Relaxed structures: TaB2

In TaB2, one Ta atom in 18 was replaced by Al, Rh or Ba. All runs used one cell of 54 atoms, in which the atoms and the lattice relaxed.

Al substituting for Ta in TaB2 (P-3m1), 1 in 18, relaxed in r2SCAN:
{"group": "R-3m", "cell": {"a": 9.236, "c": 19.916}, "sites": [["Al", "3a", 0, 0, 0], ["B", "18h", 0.1095, 0.5547, 0.4163], ["B", "18h", 0.1095, 0.2191, 0.918], ["B", "18h", 0.1096, 0.2193, 0.0824], ["B", "18h", 0.1101, 0.555, 0.2503], ["B", "18h", 0.1105, 0.5552, 0.9166], ["B", "18h", 0.111, 0.2221, 0.4172], ["Ta", "3b", 0, 0, 0.5], ["Ta", "6c", 0, 0, 0.1693], ["Ta", "6c", 0, 0, 0.3332], ["Ta", "18f", 0, 0.3348, 0], ["Ta", "18g", 0, 0.3328, 0.5]]}

Al substituting for Ta in TaB2 (P-3m1), 1 in 18, relaxed in PBEsol:
{"group": "R-3m", "cell": {"a": 9.225, "c": 19.779}, "sites": [["Al", "3a", 0, 0, 0], ["B", "18h", 0.1096, 0.5548, 0.4163], ["B", "18h", 0.1097, 0.2193, 0.9179], ["B", "18h", 0.1098, 0.2195, 0.0825], ["B", "18h", 0.1101, 0.5551, 0.2503], ["B", "18h", 0.1106, 0.5553, 0.9166], ["B", "18h", 0.1111, 0.2221, 0.4172], ["Ta", "3b", 0, 0, 0.5], ["Ta", "6c", 0, 0, 0.1689], ["Ta", "6c", 0, 0, 0.3333], ["Ta", "18f", 0, 0.3347, 0], ["Ta", "18g", 0, 0.3329, 0.5]]}

Al substituting for Ta in TaB2 (P-3m1), 1 in 18, relaxed in r2SCAN+SOC:
{"group": "R-3m", "cell": {"a": 9.231, "c": 19.92}, "sites": [["Al", "3a", 0, 0, 0], ["B", "18h", 0.1094, 0.5547, 0.4163], ["B", "18h", 0.1095, 0.2191, 0.918], ["B", "18h", 0.1096, 0.2193, 0.0824], ["B", "18h", 0.1101, 0.5551, 0.2504], ["B", "18h", 0.1105, 0.5552, 0.9166], ["B", "18h", 0.111, 0.222, 0.4172], ["Ta", "3b", 0, 0, 0.5], ["Ta", "6c", 0, 0, 0.1693], ["Ta", "6c", 0, 0, 0.3331], ["Ta", "18f", 0, 0.3349, 0], ["Ta", "18g", 0, 0.3327, 0.5]]}

Rh substituting for Ta in TaB2 (P-3m1), 1 in 18, relaxed in r2SCAN:
54
Lattice="0.0126 5.3542 6.6166 -4.6431 2.6662 -6.6166 -4.6577 -2.6891 6.6175" pbc="T T T"
Ta -4.674 2.653 -3.275
B -7.745 0.88 -1.713
B -4.656 0.875 -1.659
B -1.562 0.862 -1.65
B -3.105 1.764 -1.658
B -6.205 3.558 -1.659
B -3.107 3.558 -1.651
B -4.66 4.457 -1.658
B -4.67 6.244 -1.65
B -6.212 1.766 -1.65
Ta -6.108 -0.015 0.006
Rh -8.79 0.277 0.015
Ta -4.645 2.67 -0.013
Ta -1.563 2.672 -0.002
Ta -3.103 5.339 -0.002
B -1.562 0.864 1.64
B -4.668 6.244 1.64
B -7.737 0.885 1.721
B -4.654 0.881 1.668
B -6.207 1.768 1.656
B -3.107 1.768 1.655
B -6.199 3.557 1.668
B -3.111 3.556 1.663
B -4.658 4.453 1.655
Ta -6.234 -0.022 3.304
Ta -3.141 -0.02 3.328
Ta -7.771 2.641 3.304
Ta -4.666 2.658 3.31
Ta -1.578 2.657 3.303
Ta -6.223 5.318 3.328
Ta -3.123 5.333 3.303
B -4.682 -0.92 4.96
B -4.667 0.862 4.975
B -6.211 1.766 4.956
B -3.115 1.777 4.957
B -6.222 3.555 4.975
B -3.107 3.558 4.964
B -7.773 4.433 4.96
B -4.654 4.442 4.957
B -1.551 4.457 4.983
Ta -3.059 0.08 6.622
Ta -4.661 2.661 6.634
Ta -1.544 2.701 6.616
Ta -3.068 5.341 6.616
B -4.682 -0.918 8.294
B -4.669 0.859 8.27
B -6.216 1.763 8.276
B -3.109 1.775 8.278
B -6.226 3.555 8.27
B -3.104 3.56 8.278
B -7.771 4.432 8.294
B -4.652 4.448 8.278
B -1.551 4.457 8.262
Ta -4.679 2.651 9.895

Rh substituting for Ta in TaB2 (P-3m1), 1 in 18, relaxed in PBEsol:
54
Lattice="0.0121 5.3456 6.5703 -4.6355 2.6623 -6.5703 -4.6487 -2.6839 6.5708" pbc="T T T"
Ta -4.664 2.651 -3.257
B -7.732 0.88 -1.695
B -4.648 0.875 -1.647
B -1.558 0.862 -1.638
B -6.201 1.764 -1.638
B -3.099 1.762 -1.645
B -6.194 3.553 -1.647
B -3.101 3.553 -1.639
B -4.651 4.451 -1.645
B -4.661 6.235 -1.638
Ta -6.107 -0.013 0.005
Rh -8.809 0.257 0.018
Ta -4.638 2.666 -0.012
Ta -1.559 2.667 -0.001
Ta -3.098 5.332 -0.001
B -1.557 0.864 1.628
B -6.196 1.766 1.644
B -3.101 1.766 1.643
B -4.649 4.447 1.643
B -4.658 6.235 1.628
B -7.724 0.885 1.705
B -4.646 0.881 1.655
B -6.189 3.552 1.655
B -3.105 3.551 1.651
Ta -6.22 -0.021 3.282
Ta -3.132 -0.019 3.301
Ta -7.756 2.64 3.282
Ta -4.656 2.656 3.287
Ta -1.572 2.654 3.28
Ta -6.21 5.313 3.301
Ta -3.116 5.328 3.28
B -4.67 -0.917 4.925
B -4.657 0.863 4.939
B -6.199 1.765 4.923
B -3.109 1.774 4.923
B -6.209 3.552 4.939
B -3.101 3.554 4.929
B -7.757 4.43 4.925
B -4.646 4.436 4.923
B -1.55 4.449 4.946
Ta -3.057 0.071 6.575
Ta -4.653 2.657 6.586
Ta -1.542 2.695 6.57
Ta -3.065 5.332 6.57
B -4.67 -0.914 8.235
B -4.659 0.861 8.211
B -6.204 1.762 8.217
B -3.103 1.772 8.219
B -6.212 3.551 8.211
B -3.098 3.555 8.219
B -7.754 4.428 8.235
B -4.645 4.442 8.219
B -1.549 4.449 8.205
Ta -4.668 2.649 9.83

Rh substituting for Ta in TaB2 (P-3m1), 1 in 18, relaxed in r2SCAN+SOC:
54
Lattice="0.0125 5.3511 6.6187 -4.6405 2.6648 -6.6187 -4.6552 -2.6877 6.6198" pbc="T T T"
Ta -4.672 2.652 -3.275
B -7.74 0.88 -1.714
B -4.653 0.875 -1.66
B -1.561 0.862 -1.65
B -6.208 1.765 -1.651
B -3.103 1.763 -1.659
B -6.202 3.557 -1.66
B -3.105 3.557 -1.651
B -4.657 4.455 -1.659
B -4.667 6.241 -1.65
Ta -6.102 -0.014 0.006
Rh -8.784 0.278 0.014
Ta -4.642 2.669 -0.013
Ta -1.563 2.67 -0.001
Ta -3.101 5.335 -0.001
B -1.561 0.864 1.641
B -4.665 6.24 1.641
B -7.733 0.884 1.721
B -4.652 0.881 1.67
B -6.204 1.767 1.656
B -3.106 1.767 1.656
B -6.195 3.555 1.67
B -3.11 3.554 1.663
B -4.655 4.45 1.656
Ta -6.23 -0.023 3.305
Ta -3.14 -0.019 3.329
Ta -7.767 2.639 3.305
Ta -4.664 2.657 3.311
Ta -1.577 2.655 3.304
Ta -6.219 5.314 3.329
Ta -3.122 5.33 3.304
B -4.679 -0.92 4.962
B -4.665 0.862 4.977
B -6.207 1.765 4.957
B -3.114 1.776 4.959
B -6.219 3.553 4.977
B -3.106 3.556 4.965
B -7.769 4.431 4.962
B -4.652 4.439 4.959
B -1.55 4.454 4.984
Ta -3.056 0.081 6.624
Ta -4.658 2.66 6.637
Ta -1.543 2.7 6.619
Ta -3.066 5.337 6.619
B -4.68 -0.917 8.296
B -4.666 0.858 8.273
B -6.213 1.762 8.278
B -3.107 1.773 8.281
B -6.222 3.553 8.273
B -3.102 3.558 8.281
B -7.767 4.429 8.296
B -4.65 4.446 8.281
B -1.55 4.454 8.264
Ta -4.677 2.649 9.898

Ba substituting for Ta in TaB2 (P-3m1), 1 in 18, relaxed in r2SCAN:
{"group": "R-3m", "cell": {"a": 9.296, "c": 20.417}, "sites": [["B", "18h", 0.1048, 0.5524, 0.5775], ["B", "18h", 0.1049, 0.5524, 0.7551], ["B", "18h", 0.1102, 0.2203, 0.5832], ["B", "18h", 0.1105, 0.221, 0.7504], ["B", "18h", 0.1107, 0.2214, 0.4178], ["B", "18h", 0.1109, 0.2218, 0.2498], ["Ba", "3a", 0, 0, 0], ["Ta", "3b", 0, 0, 0.5], ["Ta", "6c", 0, 0, 0.1692], ["Ta", "6c", 0, 0, 0.3346], ["Ta", "18f", 0, 0.3401, 0], ["Ta", "18g", 0, 0.3303, 0.5]]}

Ba substituting for Ta in TaB2 (P-3m1), 1 in 18, relaxed in PBEsol:
{"group": "R-3m", "cell": {"a": 9.289, "c": 20.207}, "sites": [["B", "18h", 0.1049, 0.5525, 0.7548], ["B", "18h", 0.1049, 0.5525, 0.5779], ["B", "18h", 0.1101, 0.2203, 0.5833], ["B", "18h", 0.1105, 0.2209, 0.7504], ["B", "18h", 0.1107, 0.2215, 0.4177], ["B", "18h", 0.111, 0.222, 0.2499], ["Ba", "3a", 0, 0, 0], ["Ta", "3b", 0, 0, 0.5], ["Ta", "6c", 0, 0, 0.1688], ["Ta", "6c", 0, 0, 0.3343], ["Ta", "18f", 0, 0.3391, 0], ["Ta", "18g", 0, 0.3305, 0.5]]}

Ba substituting for Ta in TaB2 (P-3m1), 1 in 18, relaxed in r2SCAN+SOC:
{"group": "R-3m", "cell": {"a": 9.291, "c": 20.428}, "sites": [["B", "18h", 0.1049, 0.5524, 0.5775], ["B", "18h", 0.1049, 0.5525, 0.7551], ["B", "18h", 0.1102, 0.2204, 0.5832], ["B", "18h", 0.1105, 0.221, 0.7504], ["B", "18h", 0.1107, 0.2214, 0.4178], ["B", "18h", 0.1109, 0.2218, 0.2499], ["Ba", "3a", 0, 0, 0], ["Ta", "3b", 0, 0, 0.5], ["Ta", "6c", 0, 0, 0.1692], ["Ta", "6c", 0, 0, 0.3346], ["Ta", "18f", 0, 0.3403, 0], ["Ta", "18g", 0, 0.3302, 0.5]]}
